Monoclinic VPt4 from first principles

This crystal was built from VAu4 (I4/m) by replacing Au by Pt.

Method
PBEsol: plane-wave DFT (our DFT code), gave the structure
HSE06: hybrid DFT (our DFT code), at the PBEsol geometry
PET-OMat-S: machine-learned potential, relaxed for itself
HSE12s: hybrid DFT (our DFT code), at the PBEsol geometry

Computing times, on virtual CPUs of a shared AMD EPYC server
Method | k-points | One run
PBEsol (our DFT code) | 8×8×3 | 69 s on 1 CPU
rMS-RPBEl (VASP) | 8×8×3 | not given
r2SCAN (our DFT code) | 8×8×3 | 52 s on 1 CPU
HSE06 (our DFT code) | 8×8×3 | 86 s on 8 CPUs
HSE12s (our DFT code) | 8×8×3 | 92 s on 8 CPUs
PET-OMat-S | n/a | under 1 s on 1 CPU
PBEsol+DMFT (w2dynamics) | 10×10×10 | not given
One run is the wall time to compute the 10-atom cell from scratch, at fixed geometry with those k-points, plus any analysis of its bands, orbitals and charges, which differs between methods. DMFT's k-points and times are for primitive cells, which can have fewer atoms, and one run covers its bands and all the iterations of its loop.

To within 0.02 Å, the relaxed crystal has the higher symmetry I4/m. In a test of crystals so near a higher symmetry, about one in twenty had stopped over 1 meV per atom short of its minimum. HSE06 tends to make a metal's bands too wide and its moments too large, so a GGA is often nearer to measurement. HSE12s tends to make a metal's bands too wide and its moments too large, so a GGA is often nearer to measurement. HSE12s is a refit of the screened hybrid HSE06, with more exact exchange of half the range. The density of states is a broadened average over interpolated bands, and can be 20% or more from the value at the Fermi level itself.

Structure
Monoclinic, C2/m (No. 12), with a = 8.691 Å, b = 3.845 Å, c = 6.147 Å, β = 135.0°
V 2a (0, 0, 0)
Pt 4i (0.205, 0, 0.603), 4i (0.397, 0, 0.192)

Properties
Property | Method and value
Formation energy (eV/atom) | PBEsol gives −0.378, PET-OMat-S gives −0.383
Volume per atom (Å³) | PBEsol gives 14.53, PET-OMat-S gives 15.05
Bulk modulus (GPa) | PET-OMat-S gives 235
Density of states within 0.4 eV of E_F (states/eV per atom) | PBEsol gives 1.13, HSE06 gives 0.83, HSE12s gives 0.84

It has no band gap in PBEsol, and the states at the Fermi level are mainly Pt d and V d. It has none in HSE06 or HSE12s either. Dynamical mean-field theory (PBEsol+DMFT in w2dynamics; U = 4.9 eV and J = 0.64 eV on V d) describes the paramagnet at 600 K. Such results depend on U and J. The paramagnet is a Fermi liquid. It has a mass enhancement of 1.1 and no large unscreened d moment.

Stability
At 0 K, PBEsol finds no imaginary vibration at the zone centre.